Relaxed structures: TiC

One point defect at a time was put into TiC: C interstitial; Ti interstitial. The perfect cell has 54 atoms. Its lattice was held, and the atoms relaxed.

A neutral C interstitial in TiC (F-43m), 54-atom cell, relaxed in PBEsol:
55
Lattice="0 7.0277 7.0277 7.0277 0 7.0277 7.0277 7.0277 0" pbc="T T T"
C 4.668 4.657 0.07
C 7.057 7.047 0.07
C 7.033 4.681 2.376
C 1.398 3.288 2.665
Ti 5.843 5.871 3.495
Ti 3.466 3.377 3.555
Ti 8.338 8.249 3.555
C 4.593 4.68 4.589
C 7.035 7.122 4.589
C 7.009 2.331 4.706
C 9.384 4.705 4.706
C 11.748 6.994 4.764
C 7.029 11.714 4.772
C 9.442 9.301 4.922
Ti 5.761 3.51 5.776
Ti 3.49 5.843 5.827
Ti 8.205 5.954 5.776
Ti 5.871 8.224 5.827
Ti 10.61 8.133 6.015
Ti 8.217 10.525 5.987
C 6.902 4.812 6.795
C 4.666 7.048 6.973
C 4.762 2.357 7.116
C 9.358 6.953 7.116
C 7.014 9.338 7.087
C 9.405 11.729 7.087
Ti 8.17 3.545 7.632
Ti 5.829 5.885 8.149
Ti 3.508 8.207 8.165
Ti 10.479 5.747 8.277
Ti 8.202 8.17 8.253
Ti 12.995 8.263 8.277
Ti 5.851 10.515 8.266
Ti 10.572 10.541 8.253
Ti 8.227 12.891 8.266
C 7.3 2.547 9.277
C 9.167 4.415 9.277
C 11.724 7.018 9.299
C 4.735 4.713 9.396
C 2.404 7.043 9.404
C 7.001 6.98 9.396
C 4.672 9.31 9.404
C 9.374 9.369 9.394
Ti 8.147 5.812 10.547
Ti 10.559 8.184 10.504
Ti 12.93 10.595 10.547
Ti 5.847 8.159 10.572
Ti 8.205 10.537 10.572
Ti 10.583 12.896 10.572
C 9.36 6.964 11.62
C 11.779 9.382 11.62
Ti 8.193 8.124 12.812
Ti 10.618 10.55 12.812
Ti 12.897 12.873 12.984
C 9.452 9.29 13.844

A neutral Ti interstitial in TiC (F-43m), 54-atom cell, spin-polarized, relaxed in PBEsol:
{"group": "F-43m", "cell": {"a": 14.055}, "sites": [["C", "4b", 0, 0, 0.5], ["C", "16e", 0.1666, 0.1666, 0.1666], ["C", "16e", 0.1682, 0.1682, 0.8318], ["C", "24f", 0, 0, 0.1661], ["C", "48h", 0.0035, 0.1644, 0.3356], ["Ti", "4c", 0.25, 0.25, 0.25], ["Ti", "4d", 0.25, 0.25, 0.75], ["Ti", "16e", 0.0832, 0.0832, 0.9168], ["Ti", "16e", 0.0833, 0.0833, 0.5833], ["Ti", "24g", 0.0668, 0.25, 0.75], ["Ti", "48h", 0.0836, 0.0836, 0.2492]]}
